Computed properties of Zr8Si7Ge (Pmmm)

Zr8Si7Ge was built from Ti8Si7Ge (Pm; itself made from TiSi by substitution) by replacing Ti by Zr.

Method
The geometry is from r2SCAN (our DFT code, 500 eV cutoff) under symmetry constraints. Values from PBEsol (our DFT code) and the machine-learned potential PET-OMat-S follow a separate relaxation.

Computing times, on virtual CPUs of a shared Intel Xeon (Granite Rapids) server
Method | k-points | One run
r2SCAN (our DFT code) | 9×4×4 | 2.4 min on 2 CPUs
r2SCAN (VASP) | 9×4×4 | not given
PBEsol (our DFT code) | 9×4×4 | 2.6 min on 1 CPU
PET-OMat-S | n/a | under 1 s on 1 CPU
One run is the wall time to compute the 16-atom cell from scratch, at fixed geometry with those k-points, plus any analysis of its bands, orbitals and charges, which differs between methods.

A machine-learned potential finds that this structure, once disturbed, distorts and gains at least 349 meV per atom. The density of states is a broadened average over interpolated bands, and can be 20% or more from the value at the Fermi level itself.

Structure
Orthorhombic, Pmmm (No. 47), with a = 3.914 Å, b = 7.617 Å, c = 9.895 Å
Si 1c (0, 0, 1/2), 2t (1/2, 1/2, 0.223), 2s (1/2, 0, 0.271), 1a (0, 0, 0), 1e (0, 1/2, 0)
Zr 4u (0, 0.249, 0.249), 2p (1/2, 0.254, 1/2), 2o (1/2, 0.241, 0)
Ge 1g (0, 1/2, 1/2)

Properties
Property | r2SCAN | PBEsol | PET-OMat-S
Formation energy (eV/atom) | −0.578 | −0.647 | −0.571
Volume per atom (Å³) | 18.44 | 17.67 | 18.35
Density of states within 0.4 eV of E_F (states/eV per atom) | 0.45 | 0.51 | n/a

It has no band gap in r2SCAN, and the states at the Fermi level are mainly Zr d.

Stability
At 0 K, PET-OMat-S finds it unstable, with imaginary vibration at the zone centre (down to 61i cm⁻¹).